Relaxed structures: HfZrO4

In HfZrO4, a fraction x of the Hf atoms was replaced by Ti. Every composition used one cell of 12 atoms with 2 of these sites, and the atoms and the lattice relaxed.

HfZrO4 (P21/c), relaxed in LAK (VASP):
{"group": "P2_1/c", "cell": {"a": 5.859, "b": 4.873, "c": 5.858, "beta": 112.5}, "sites": [["Hf", "2a", 0, 0, 0], ["O", "4e", 0.1499, 0.6973, 0.8438], ["O", "4e", 0.3443, 0.1917, 0.1494], ["Zr", "2d", 0.5, 0, 0.5]]}

HfTiZr2O8 (P-1), relaxed in PBEsol (VASP):
{"group": "P-1", "cell": {"a": 4.79, "b": 5.713, "c": 5.714, "alpha": 67.25, "beta": 89.98, "gamma": 89.99}, "sites": [["Hf", "1e", 0.5, 0.5, 0], ["O", "2i", 0.1872, 0.8604, 0.3318], ["O", "2i", 0.1917, 0.3318, 0.86], ["O", "2i", 0.2909, 0.8461, 0.8512], ["O", "2i", 0.3159, 0.3546, 0.3501], ["Ti", "1a", 0, 0, 0], ["Zr", "1f", 0.5, 0, 0.5], ["Zr", "1g", 0, 0.5, 0.5]]}

HfTiZr2O8 (P-1), relaxed in LAK (VASP):
{"group": "P-1", "cell": {"a": 4.828, "b": 5.77, "c": 5.773, "alpha": 67.39, "beta": 89.91, "gamma": 89.92}, "sites": [["Hf", "1e", 0.5, 0.5, 0], ["O", "2i", 0.1869, 0.86, 0.3321], ["O", "2i", 0.1927, 0.3319, 0.8594], ["O", "2i", 0.2908, 0.8451, 0.8516], ["O", "2i", 0.3162, 0.3547, 0.3488], ["Ti", "1a", 0, 0, 0], ["Zr", "1f", 0.5, 0, 0.5], ["Zr", "1g", 0, 0.5, 0.5]]}

HfTiZr2O8 (P-1), relaxed in LDA (SIESTA):
{"group": "P-1", "cell": {"a": 4.752, "b": 5.666, "c": 5.667, "alpha": 67.61, "beta": 89.98, "gamma": 89.99}, "sites": [["Hf", "1e", 0.5, 0.5, 0], ["O", "2i", 0.1859, 0.8614, 0.3318], ["O", "2i", 0.1905, 0.3315, 0.8609], ["O", "2i", 0.2909, 0.8464, 0.8517], ["O", "2i", 0.3182, 0.3557, 0.3511], ["Ti", "1a", 0, 0, 0], ["Zr", "1f", 0.5, 0, 0.5], ["Zr", "1g", 0, 0.5, 0.5]]}

TiZrO4 (P21/c), unstable to distortion according to a learned potential, relaxed in PBEsol (VASP):
{"group": "P2_1/c", "cell": {"a": 5.611, "b": 4.748, "c": 5.626, "beta": 113.0}, "sites": [["O", "4e", 0.1378, 0.7037, 0.8319], ["O", "4e", 0.3363, 0.179, 0.135], ["Ti", "2a", 0, 0, 0], ["Zr", "2d", 0.5, 0, 0.5]]}

TiZrO4 (P21/c), unstable to distortion according to a learned potential, relaxed in LAK (VASP):
{"group": "P2_1/c", "cell": {"a": 5.674, "b": 4.788, "c": 5.685, "beta": 112.78}, "sites": [["O", "4e", 0.1387, 0.7044, 0.8322], ["O", "4e", 0.3363, 0.179, 0.1359], ["Ti", "2a", 0, 0, 0], ["Zr", "2d", 0.5, 0, 0.5]]}

TiZrO4 (P21/c), unstable to distortion according to a learned potential, relaxed in LDA (SIESTA):
{"group": "P2_1/c", "cell": {"a": 5.555, "b": 4.712, "c": 5.572, "beta": 112.53}, "sites": [["O", "4e", 0.1362, 0.7028, 0.8321], ["O", "4e", 0.3374, 0.1758, 0.1333], ["Ti", "2a", 0, 0, 0], ["Zr", "2d", 0.5, 0, 0.5]]}
